Relaxed structures: NiAuAg6In4

In NiAuAg6In4, every Ni atom was replaced by Co, Cu or Pd. Each began in the structure of NiAuAg6In4, and the atoms and the lattice relaxed within its symmetry.

NiAuAg6In4 (Cm), relaxed in PBEsol (VASP):
{"group": "Cm", "cell": {"a": 10.068, "b": 9.557, "c": 5.069, "beta": 119.61}, "sites": [["Ag", "2a", 0.2465, 0.5, 0.3363], ["Ag", "2a", 0.2568, 0, 0.3596], ["Ag", "4b", 0.0752, 0.2566, 0.9894], ["Ag", "4b", 0.2484, 0.2501, 0.6516], ["Au", "2a", 0.423, 0.5, 0.0052], ["In", "2a", 0.0858, 0.5, 0.6833], ["In", "2a", 0.1073, 0, 0.7104], ["In", "4b", 0.4057, 0.2452, 0.2988], ["Ni", "2a", 0.4219, 0, 0.0258]]}

NiAuAg6In4 (Cm), relaxed in LDA (SIESTA):
{"group": "Cm", "cell": {"a": 9.969, "b": 9.461, "c": 5.038, "beta": 119.69}, "sites": [["Ag", "2a", 0.245, 0.5, 0.3383], ["Ag", "2a", 0.2543, 0, 0.3538], ["Ag", "4b", 0.0773, 0.2558, 0.9936], ["Ag", "4b", 0.2507, 0.2489, 0.6543], ["Au", "2a", 0.4208, 0.5, 0.0035], ["In", "2a", 0.0844, 0.5, 0.6851], ["In", "2a", 0.1039, 0, 0.7037], ["In", "4b", 0.4077, 0.2442, 0.3015], ["Ni", "2a", 0.42, 0, 0.0168]]}

CoAuAg6In4 (Cm), spin-polarized, relaxed in LDA (SIESTA):
{"group": "Cm", "cell": {"a": 9.961, "b": 9.46, "c": 5.046, "beta": 119.73}, "sites": [["Ag", "2a", 0.2461, 0.5, 0.3387], ["Ag", "2a", 0.2528, 0, 0.3534], ["Ag", "4b", 0.0778, 0.2552, 0.9934], ["Ag", "4b", 0.2511, 0.2494, 0.6535], ["Au", "2a", 0.4194, 0.5, 0.0016], ["Co", "2a", 0.421, 0, 0.0223], ["In", "2a", 0.0825, 0.5, 0.6855], ["In", "2a", 0.1042, 0, 0.7038], ["In", "4b", 0.4081, 0.2436, 0.3005]]}

CuAuAg6In4 (Cm), relaxed in LDA (SIESTA):
{"group": "Cm", "cell": {"a": 10.09, "b": 9.441, "c": 5.05, "beta": 119.85}, "sites": [["Ag", "2a", 0.2439, 0.5, 0.3384], ["Ag", "2a", 0.2558, 0, 0.3503], ["Ag", "4b", 0.0768, 0.2552, 0.9981], ["Ag", "4b", 0.2511, 0.247, 0.6591], ["Au", "2a", 0.4225, 0.5, 0.0048], ["Cu", "2a", 0.4203, 0, 0.997], ["In", "2a", 0.0906, 0.5, 0.6851], ["In", "2a", 0.0974, 0, 0.694], ["In", "4b", 0.4068, 0.2472, 0.3079]]}

PdAuAg6In4 (Cm), relaxed in LDA (SIESTA):
{"group": "Cm", "cell": {"a": 10.033, "b": 9.533, "c": 5.055, "beta": 119.65}, "sites": [["Ag", "2a", 0.2495, 0.5, 0.3422], ["Ag", "2a", 0.2509, 0, 0.3492], ["Ag", "4b", 0.0794, 0.2517, 0.9941], ["Ag", "4b", 0.2494, 0.2505, 0.6529], ["Au", "2a", 0.4196, 0.5, 0.0028], ["In", "2a", 0.0864, 0.5, 0.687], ["In", "2a", 0.099, 0, 0.6961], ["In", "4b", 0.408, 0.247, 0.3064], ["Pd", "2a", 0.4211, 0, 0.0158]]}
